Crystal record: Zn5Sn3Se8 (R-3m)

Zn5Sn3Se8 was modelled from Cd5Sn3Se8 (R-3m; itself made from CdSe by substitution) by replacing Cd by Zn.

We optimised the atoms and lattice with plane-wave r2SCAN in our DFT code, keeping the symmetry. For comparison we relaxed it with PBEsol (our DFT code) and the machine-learned potential PET-OMat-S.

Computing times, on virtual CPUs of a shared AMD EPYC server
Method | k-points | One run
r2SCAN (our DFT code) | 5×5×5 | 1.9 min on 1 CPU
PBEsol (our DFT code) | 5×5×5 | 71 s on 1 CPU
r2SCAN+rVV10 (our DFT code) | 5×5×5 | 70 s on 4 CPUs
sX-LDA (VASP) | 3×3×3 | not given
HSE06 (our DFT code) | 5×5×5 | 64 s on 12 CPUs
PET-OMat-S | n/a | under 1 s on 1 CPU
One run is the wall time to compute the 16-atom cell from scratch, at fixed geometry with those k-points, plus any analysis of its bands, orbitals and charges, which differs between methods.

A machine-learned potential finds that this structure, once disturbed, distorts and gains at least 74 meV per atom. The density of states is a broadened average over interpolated bands, and can be 20% or more from the value at the Fermi level itself.

{"space_group": "R-3m (No. 166, hexagonal axes)", "abc_angstrom": [7.888, 7.888, 19.411], "angles": [90, 90, 120], "sites": [["Se", "18h", 0.1594, 0.3189, 0.0907], ["Se", "6c", 0, 0, 0.2391], ["Zn", "9d", 0, 0.5, 0.5], ["Zn", "3b", 0, 0, 0.5], ["Zn", "3a", 0, 0, 0], ["Sn", "9e", 0, 0.5, 0]]}

Property | Method and value
Formation energy (eV/atom) | r2SCAN gives −0.449, PBEsol gives −0.401, PET-OMat-S gives −0.393
Volume per atom (Å³) | r2SCAN gives 21.79, PBEsol gives 21.14, PET-OMat-S gives 22.43
Density of states within 0.4 eV of E_F (states/eV per atom) | r2SCAN gives 0.14, PBEsol gives 0.17
Highest phonon at Γ (cm⁻¹) | r2SCAN gives 179, PBEsol gives 177, PET-OMat-S gives 165

It has no band gap in r2SCAN, and the states at the Fermi level are mainly Se p and Sn s. It has none in HSE06 either.

At 0 K, r2SCAN finds it unstable, with imaginary vibration at the zone centre (down to 48i cm⁻¹), though PBEsol finds no imaginary vibration at the zone centre.